Relaxed structures: Ti3Sn

In Ti3Sn, one Sn atom in 8 was replaced by Cd, In or Sb. All runs used one cell of 32 atoms, in which the atoms and the lattice relaxed.

Cd substituting for Sn in Ti3Sn (Pm-3n), 1 in 8, relaxed in r2SCAN:
{"group": "Im-3", "cell": {"a": 10.448}, "sites": [["Cd", "2a", 0, 0, 0], ["Sn", "6b", 0, 0, 0.5], ["Sn", "8c", 0.25, 0.25, 0.25], ["Ti", "24g", 0, 0.1232, 0.2511], ["Ti", "24g", 0, 0.3738, 0.2491]]}

Cd substituting for Sn in Ti3Sn (Pm-3n), 1 in 8, relaxed in PBEsol:
{"group": "Im-3", "cell": {"a": 10.346}, "sites": [["Cd", "2a", 0, 0, 0], ["Sn", "6b", 0, 0, 0.5], ["Sn", "8c", 0.25, 0.25, 0.25], ["Ti", "24g", 0, 0.1233, 0.2507], ["Ti", "24g", 0, 0.3739, 0.2493]]}

Cd substituting for Sn in Ti3Sn (Pm-3n), 1 in 8, relaxed in HSE06:
{"group": "Im-3", "cell": {"a": 10.429}, "sites": [["Cd", "2a", 0, 0, 0], ["Sn", "6b", 0, 0, 0.5], ["Sn", "8c", 0.25, 0.25, 0.25], ["Ti", "24g", 0, 0.1228, 0.2544], ["Ti", "24g", 0, 0.3735, 0.2495]]}

In substituting for Sn in Ti3Sn (Pm-3n), 1 in 8, relaxed in r2SCAN:
{"group": "Im-3", "cell": {"a": 10.457}, "sites": [["In", "2a", 0, 0, 0], ["Sn", "6b", 0, 0, 0.5], ["Sn", "8c", 0.25, 0.25, 0.25], ["Ti", "24g", 0, 0.1241, 0.2518], ["Ti", "24g", 0, 0.3743, 0.2495]]}

In substituting for Sn in Ti3Sn (Pm-3n), 1 in 8, relaxed in PBEsol:
{"group": "Im-3", "cell": {"a": 10.356}, "sites": [["In", "2a", 0, 0, 0], ["Sn", "6b", 0, 0, 0.5], ["Sn", "8c", 0.25, 0.25, 0.25], ["Ti", "24g", 0, 0.1241, 0.2514], ["Ti", "24g", 0, 0.3743, 0.2495]]}

In substituting for Sn in Ti3Sn (Pm-3n), 1 in 8, relaxed in HSE06:
{"group": "Im-3", "cell": {"a": 10.435}, "sites": [["In", "2a", 0, 0, 0], ["Sn", "6b", 0, 0, 0.5], ["Sn", "8c", 0.25, 0.25, 0.25], ["Ti", "24g", 0, 0.1235, 0.2559], ["Ti", "24g", 0, 0.3737, 0.2497]]}

Sb substituting for Sn in Ti3Sn (Pm-3n), 1 in 8, relaxed in r2SCAN:
{"group": "Im-3", "cell": {"a": 10.448}, "sites": [["Sb", "2a", 0, 0, 0], ["Sn", "6b", 0, 0, 0.5], ["Sn", "8c", 0.25, 0.25, 0.25], ["Ti", "24g", 0, 0.126, 0.2468], ["Ti", "24g", 0, 0.376, 0.2507]]}

Sb substituting for Sn in Ti3Sn (Pm-3n), 1 in 8, relaxed in PBEsol:
{"group": "Im-3", "cell": {"a": 10.349}, "sites": [["Sb", "2a", 0, 0, 0], ["Sn", "6b", 0, 0, 0.5], ["Sn", "8c", 0.25, 0.25, 0.25], ["Ti", "24g", 0, 0.126, 0.2474], ["Ti", "24g", 0, 0.3759, 0.2506]]}

Sb substituting for Sn in Ti3Sn (Pm-3n), 1 in 8, relaxed in HSE06:
{"group": "Im-3", "cell": {"a": 10.431}, "sites": [["Sb", "2a", 0, 0, 0], ["Sn", "6b", 0, 0, 0.5], ["Sn", "8c", 0.25, 0.25, 0.25], ["Ti", "24g", 0, 0.1271, 0.2404], ["Ti", "24g", 0, 0.3771, 0.2515]]}
